Relaxed structures: Al2B3N5

The amount of Si in Al2B3N5 was varied, by putting it in place of one B atom (site 2 of 3) in cells of 30 and 20 atoms. In each cell the atoms and the lattice relaxed.

Si substituting for B (site 2 of 3) in Al2B3N5 (Cm), 11.1% Si, relaxed in PBEsol (VASP):
30
Lattice="-4.569 -4.1744 -0.0287 -4.569 4.1744 -0.0287 3.2867 0 -6.1081" pbc="T T T"
N -0.795 -2.78 -5.378
N -0.795 -0.003 -5.378
N -0.926 2.783 -5.395
B 0.776 -0.052 -5.064
B -3.793 1.444 -5.093
Si -3.803 -1.391 -5.02
N -3.516 2.783 -4.257
N -3.466 -2.916 -4.195
N -3.466 0.133 -4.195
Al -1.665 -2.795 -3.722
Al -1.665 0.012 -3.722
Al -1.728 2.783 -3.693
N -1.408 -1.391 -2.561
N -5.98 0.012 -2.574
N -1.411 1.379 -2.545
Al -4.144 -2.763 -2.41
Al -4.144 -0.02 -2.41
Al -4.14 2.783 -2.432
N -8.199 0.001 -1.36
N -3.591 -1.391 -1.317
N -3.63 1.39 -1.332
B -6.638 0.042 -1.184
B -2.07 1.349 -1.156
B -2.052 -1.391 -1.138
N -6.104 -1.391 -0.385
N -1.604 0.004 -0.309
N -6.173 1.388 -0.338
B -4.559 -4.153 -0.075
B -4.486 -1.391 -0.057
B -4.559 1.37 -0.075

Si substituting for B (site 2 of 3) in Al2B3N5 (Cm), 16.7% Si, relaxed in PBEsol (VASP):
20
Lattice="4.5831 -1.4013 0.0235 -0.0035 -5.617 -0.0006 -1.2786 1.4027 -6.156" pbc="T T T"
N -0.793 -2.804 -5.394
N -0.921 -0.005 -5.424
B 0.795 -2.808 -5.089
Si 0.773 -0.003 -5.002
N 1.107 -4.09 -4.195
N 1.118 -1.527 -4.182
Al 2.906 -4.187 -3.713
Al 2.926 -1.425 -3.656
N 3.144 -5.586 -2.548
N 3.182 -2.836 -2.514
Al 0.415 -4.233 -2.408
Al 0.435 -1.386 -2.389
N 0.962 -5.612 -1.29
N 0.94 -2.816 -1.314
B 2.506 -5.576 -1.137
B 2.503 -2.857 -1.143
N 2.968 -4.22 -0.289
N 3.031 -1.383 -0.341
B 0.038 -5.595 -0.053
B 0.012 -2.827 -0.052
